Relaxed structures: Co3Ag2Cu3

One point defect at a time was put into Co3Ag2Cu3: Co vacancy (next to 2 Ag, 4 Co and 6 Cu); Cu vacancy (next to 2 Ag, 6 Co and 4 Cu); Co-on-Ag antisite (site 2 of 2). The perfect cell has 24 atoms. Its lattice was held, and the atoms relaxed.

Co3Ag2Cu3 (Cm), spin-polarized, relaxed in PBEsol:
{"group": "Cm", "cell": {"a": 8.752, "b": 2.603, "c": 8.915, "beta": 101.98}, "sites": [["Ag", "2a", 0.0017, 0, 0.5037], ["Ag", "2a", 0.2459, 0.5, 0.1189], ["Co", "2a", 0.0038, 0.5, 0.245], ["Co", "2a", 0.2503, 0, 0.8555], ["Co", "2a", 0.2605, 0.5, 0.6418], ["Cu", "2a", 0.0053, 0.5, 0.7616], ["Cu", "2a", 0.2442, 0, 0.3798], ["Cu", "2a", 0.4882, 0.5, 0.9937]]}

A neutral Co vacancy (next to 2 Ag, 4 Co and 6 Cu) in Co3Ag2Cu3 (Cm), 24-atom cell, spin-polarized, relaxed in PBEsol:
23
Lattice="-4.3756 -3.905 0.064 4.3756 -3.905 -0.064 -1.7233 0 8.7466" pbc="T T T"
Ag -2.457 -5.199 0.972
Ag 1.898 -3.905 1.044
Ag -2.457 -2.611 0.972
Co -0.41 -6.448 2.127
Co -0.444 -3.905 2.14
Co -0.41 -1.362 2.127
Cu 1.486 -5.228 3.302
Cu -2.873 -3.905 3.305
Cu 1.486 -2.582 3.302
Ag -0.842 -5.21 4.44
Ag -0.842 -2.6 4.44
Ag -5.178 -3.905 4.456
Co 1.237 -3.905 5.552
Co -3.189 -5.159 5.746
Co -3.189 -2.651 5.746
Cu -1.208 -6.535 6.703
Cu -1.257 -3.905 6.665
Cu -1.208 -1.275 6.703
Co 0.734 -5.148 7.418
Co 0.734 -2.662 7.418
Cu -1.85 -5.192 8.654
Cu 2.485 -3.905 8.678
Cu -1.85 -2.618 8.654

A neutral Cu vacancy (next to 2 Ag, 6 Co and 4 Cu) in Co3Ag2Cu3 (Cm), 24-atom cell, spin-polarized, relaxed in PBEsol:
23
Lattice="-4.3756 -3.905 0.064 4.3756 -3.905 -0.064 -1.7233 0 8.7466" pbc="T T T"
Ag -2.444 -5.21 1.039
Ag 1.931 -3.905 1.025
Ag -2.444 -2.6 1.039
Co -0.393 -6.45 2.146
Co -0.393 -1.36 2.146
Co -0.406 -3.905 2.163
Cu 1.493 -5.219 3.307
Cu -2.855 -3.905 3.343
Cu 1.493 -2.591 3.307
Ag -5.193 -3.905 4.439
Ag -0.841 -5.192 4.499
Ag -0.841 -2.618 4.499
Co 1.227 -3.905 5.563
Co -3.188 -5.194 5.662
Co -3.188 -2.616 5.662
Cu -1.272 -6.519 6.674
Cu -1.272 -1.291 6.674
Co 0.684 -5.17 7.422
Co 0.684 -2.64 7.422
Co -3.661 -3.905 7.495
Cu -1.824 -5.17 8.622
Cu 2.527 -3.905 8.648
Cu -1.824 -2.64 8.622

A neutral Co-on-Ag antisite (site 2 of 2) in Co3Ag2Cu3 (Cm), 24-atom cell, spin-polarized, relaxed in PBEsol:
24
Lattice="-4.3756 -3.905 0.064 4.3756 -3.905 -0.064 -1.7233 0 8.7466" pbc="T T T"
Co 1.994 -3.905 1.003
Ag -2.429 -5.226 1.103
Ag -2.429 -2.584 1.103
Co -0.238 -3.905 2.039
Co -0.487 -6.604 2.088
Co -0.487 -1.206 2.088
Cu 1.495 -5.182 3.252
Cu 1.495 -2.628 3.252
Cu -2.937 -3.905 3.372
Ag -0.853 -5.206 4.341
Ag -0.853 -2.604 4.341
Ag -5.238 -3.905 4.515
Co 1.146 -3.905 5.625
Co -3.21 -5.245 5.673
Co -3.21 -2.565 5.673
Cu -1.274 -3.905 6.617
Cu -1.262 -6.491 6.667
Cu -1.262 -1.319 6.667
Co -3.656 -3.905 7.522
Co 0.694 -5.153 7.567
Co 0.694 -2.657 7.567
Cu 2.567 -3.905 8.626
Cu -1.764 -5.185 8.689
Cu -1.764 -2.625 8.689
